Relaxed structures: Sn2GeSi

In Sn2GeSi, every Ge atom was replaced by C or Pb. Each began in the structure of Sn2GeSi, and the atoms and the lattice relaxed within its symmetry.

Sn2GeSi (R3m), relaxed in r2SCAN (VASP):
{"group": "R3m", "cell": {"a": 4.269, "c": 21.352}, "sites": [["Ge", "3a", 0, 0, 0.2446], ["Si", "3a", 0, 0, 0.879], ["Sn", "3a", 0, 0, 0.3687], ["Sn", "3a", 0, 0, 0.7577]]}

Sn2GeSi (R3m), relaxed in rSCAN (VASP):
{"group": "R3m", "cell": {"a": 4.277, "c": 21.378}, "sites": [["Ge", "3a", 0, 0, 0.2447], ["Si", "3a", 0, 0, 0.879], ["Sn", "3a", 0, 0, 0.3688], ["Sn", "3a", 0, 0, 0.7575]]}

Sn2PbSi (R3m), relaxed in r2SCAN (VASP):
{"group": "R3m", "cell": {"a": 4.521, "c": 22.154}, "sites": [["Pb", "3a", 0, 0, 0.7556], ["Si", "3a", 0, 0, 0.1267], ["Sn", "3a", 0, 0, 0.244], ["Sn", "3a", 0, 0, 0.6237]]}

Sn2PbSi (R3m), relaxed in PBE (GPAW):
{"group": "R3m", "cell": {"a": 4.564, "c": 22.416}, "sites": [["Pb", "3a", 0, 0, 0.2444], ["Si", "3a", 0, 0, 0.8732], ["Sn", "3a", 0, 0, 0.3762], ["Sn", "3a", 0, 0, 0.7562]]}

Sn2PbSi (R3m), relaxed in rSCAN (VASP):
{"group": "R3m", "cell": {"a": 4.537, "c": 22.202}, "sites": [["Pb", "3a", 0, 0, 0.7552], ["Si", "3a", 0, 0, 0.1269], ["Sn", "3a", 0, 0, 0.2443], ["Sn", "3a", 0, 0, 0.6236]]}

Sn2PbSi (R3m), held on the lattice of Sn2GeSi, relaxed in r2SCAN (VASP):
{"group": "R3m", "cell": {"a": 4.27, "c": 21.344}, "sites": [["Pb", "3a", 0, 0, 0.7554], ["Si", "3a", 0, 0, 0.1261], ["Sn", "3a", 0, 0, 0.2431], ["Sn", "3a", 0, 0, 0.6254]]}

Sn2PbSi (R3m), held on the lattice of Sn2GeSi, relaxed in PBE (GPAW):
{"group": "R3m", "cell": {"a": 4.313, "c": 21.61}, "sites": [["Pb", "3a", 0, 0, 0.7554], ["Si", "3a", 0, 0, 0.1262], ["Sn", "3a", 0, 0, 0.2429], ["Sn", "3a", 0, 0, 0.6256]]}

Sn2PbSi (R3m), held on the lattice of Sn2GeSi, relaxed in rSCAN (VASP):
{"group": "R3m", "cell": {"a": 4.275, "c": 21.379}, "sites": [["Pb", "3a", 0, 0, 0.2453], ["Si", "3a", 0, 0, 0.8735], ["Sn", "3a", 0, 0, 0.3747], ["Sn", "3a", 0, 0, 0.7565]]}
